PdNi (Fd-3m)

PdNi was modelled from PdNi (C2/m; itself made from Ni by substitution) by relaxing it anew from the CuPt type structure, then rearranging the Ni and Pd atoms into a pattern of space group Fd-3m.

How was it computed?
We optimised the atoms and lattice with plane-wave PBEsol in VASP, keeping the symmetry. For comparison we relaxed it with the machine-learned potential SevenNet-l3i5 and r2SCAN (our DFT code).

Computing times, on virtual CPUs of a shared Intel Xeon (Granite Rapids) server
Method | k-points | One run
PBEsol (VASP) | 9×9×9 | not given
r2SCAN (our DFT code) | 9×9×9 | 60 s on 4 CPUs
SevenNet-l3i5 | n/a | under 1 s on 1 CPU
One run is the wall time to compute the 8-atom cell from scratch, at fixed geometry with those k-points, plus any analysis of its bands, orbitals and charges, which differs between methods.

Bulk PdNi (Fd-3m order) was computed with parallel spins. At its relaxed geometry under PBEsol, the lower of two antiparallel starts ends about 45 meV per magnetic atom higher, and no other order was tried.

What does the calculation predict?
Method | Formation energy (eV/atom) | Spin moment per atom (μB) | Volume per atom (Å³) | Bulk modulus (GPa)
PBEsol | 0.079 | 0.53 | 12.72 | n/a
SevenNet-l3i5 | 0.071 | n/a | 13.43 | 160
r2SCAN | 0.063 | 0.58 | 13.04 | n/a

It has no band gap in PBEsol, and the states at the Fermi level are mainly Ni d and Pd d.

What has been measured?
A sample of this composition has been made, with a cell that fits Fm-3m (quoted by Loria et al., 2018).

What is known of its stability?
At 0 K, SevenNet-l3i5 finds no imaginary vibration in a supercell of 64 atoms. In PBEsol another ordering, of space group P4/mmm, lies 42 meV/atom lower.

Where are the atoms?
The crystal is cubic (Fd-3m). Its primitive cell in extended XYZ format, in Å:
8
Lattice="-2.5171 1.533 -4.3326 2.7215 1.4936 -4.2213 0.0681 -3.0245 -4.2784" pbc="T T T"
Ni 0 0 0
Ni 1.395 -0.765 -4.25
Ni -1.225 -0.746 -4.305
Ni 0.034 -1.512 -2.139
Pd 0.102 1.513 -4.277
Pd -1.259 0.766 -2.166
Pd 0.136 0.001 -6.416
Pd 1.361 0.747 -2.111